Computed properties of CuGaI4 (P2/m)

This crystal was modelled from CuGaCl4 (P-1; itself made from FeCl2 by substitution) by replacing Cl by I.

We optimised the atoms and lattice with plane-wave PBE+D3(BJ) in VASP, keeping the symmetry. For comparison we relaxed it with the machine-learned potential PET-OMAD-S+D3(BJ) and PBE+D3 (GPAW).

Computing times, on virtual CPUs of a shared server
Method | k-points | One run
PBE+D3(BJ) (VASP) | 7×4×4 | not given
PBE+D3 (GPAW) | 7×4×4 | 81 s on 2 CPUs
r2SCAN+D3(BJ) (GPAW) | 7×4×4 | 3.6 min on 2 CPUs
PET-OMAD-S+D3(BJ) | n/a | under 1 s on 1 CPU
One run is the wall time to compute the 6-atom cell from scratch, at fixed geometry with those k-points, plus any analysis of its bands, orbitals and charges, which differs between methods.

A machine-learned potential finds that this structure, once disturbed, distorts and gains at least 70 meV per atom. The formation energy's elemental references include the I2 molecule.

The crystal is monoclinic, P2/m (No. 10), with a = 6.604 Å, b = 3.988 Å, c = 6.899 Å, β = 91.0°. Its sites are I 2m (0.247, 0, 0.330), 2n (0.739, 1/2, 0.170); Cu 1d (1/2, 0, 0); Ga 1h (1/2, 1/2, 1/2). Ga has 6 I at 2.79 to 2.84 Å; Cu has 6 I at 2.79 to 2.85 Å.

At 0 K, local-orbital PBE+D3(BJ) in the program CP2K finds it unstable, with imaginary vibration at the zone centre (down to 126i cm⁻¹).

Method | Formation energy (eV/atom) | Volume per atom (Å³) | Bulk modulus (GPa) | Highest TO phonon at Γ (cm⁻¹)
PBE+D3(BJ) | −0.537 | 30.28 | n/a | n/a
PET-OMAD-S+D3(BJ) | −0.586 | 27.56 | 32 | 182
PBE+D3 | −0.511 | 31.58 | n/a | n/a

It has no band gap in PBE+D3(BJ).